Relaxed structures: PbTiO2Te

Hydrostatic pressure was applied to PbTiO2Te. The atoms and the lattice relaxed at each pressure.

PbTiO2Te (I4mm), at 5 GPa, relaxed in PBEsol (VASP):
{"group": "I4mm", "cell": {"a": 3.599, "c": 12.631}, "sites": [["O", "4b", 0, 0.5, 0.2716], ["Pb", "2a", 0, 0, 0.6466], ["Te", "2a", 0, 0, 0.976], ["Ti", "2a", 0, 0, 0.3342]]}

PbTiO2Te (I4mm), at 10 GPa, relaxed in PBEsol (VASP):
{"group": "I4mm", "cell": {"a": 3.563, "c": 12.345}, "sites": [["O", "4b", 0, 0.5, 0.2712], ["Pb", "2a", 0, 0, 0.6447], ["Te", "2a", 0, 0, 0.9764], ["Ti", "2a", 0, 0, 0.3365]]}

PbTiO2Te (I4mm), at 20 GPa, relaxed in PBEsol (VASP):
{"group": "I4mm", "cell": {"a": 3.509, "c": 11.841}, "sites": [["O", "4b", 0, 0.5, 0.2699], ["Pb", "2a", 0, 0, 0.6421], ["Te", "2a", 0, 0, 0.9768], ["Ti", "2a", 0, 0, 0.3413]]}
